Crystal record: MnNi3F8 (P2/m)

The starting structure is that of NiF2 (Pnnm), with 1/4 of the Ni replaced by Mn in one ordered arrangement.

How was it computed?
VASP relaxed the cell in PBEsol, with PBE PAW potentials (F, Mn_pv, Ni), a 520 eV cutoff, Gaussian smearing of 0.02 eV. That geometry also served for the hybrid HSE06 (VASP) and local-orbital LDA+U (SIESTA; U = 4.5 eV on Mn 3d, U = 5.5 eV on Ni 3d).

Computing times, on virtual CPUs of a shared server
Method | k-points | One run
PBEsol (VASP) | 6×8×3 | not given
LDA+U (SIESTA) | 6×8×3 | 1.7 min on 4 CPUs
LAK (VASP) | 6×8×3 | not given
HSE06 (VASP) | 3×5×2 | not given
One run is the wall time to compute the 12-atom cell from scratch, at fixed geometry with those k-points, plus any analysis of its bands, orbitals and charges, which differs between methods.

The HSE06 k-mesh misses a band edge, which was reached by a step of 0.09 eV along the PBEsol bands. The formation energy's elemental references include antiferromagnetic fcc Mn. Bulk MnNi3F8 was computed with one antiparallel order, which can lower its symmetry. At its relaxed geometry under PBEsol, the parallel order ends about 115 meV per magnetic atom higher, and no other order was tried.

What does the calculation predict?
Method | Band gap (eV) | Formation energy (eV/atom) | Spin moment per atom (μB) | Volume per atom (Å³)
PBEsol | 0.56 | −1.819 | 0.25 | 11.29
HSE06 | 4.14 | n/a | 0.25 | n/a
LDA+U | 2.82 | n/a | 0.25 | n/a

In PBEsol the valence edge is mainly Mn d and F p; the conduction edge is mainly Ni d.

What is known of its stability?
At 0 K, the machine-learned potential PET-OMat-S finds no imaginary vibration in a supercell of 48 atoms.

Where are the atoms?
The crystal is monoclinic, P2/m (No. 10), with a = 4.684 Å, b = 3.090 Å, c = 9.363 Å, β = 90.3°. Its sites are F 2m (0.308, 0, 0.097), 2n (0.805, 1/2, 0.148), 2m (0.292, 0, 0.604), 2n (0.196, 1/2, 0.343); Mn 1h (1/2, 1/2, 1/2); Ni 2m (0.001, 0, 0.242), 1e (1/2, 1/2, 0).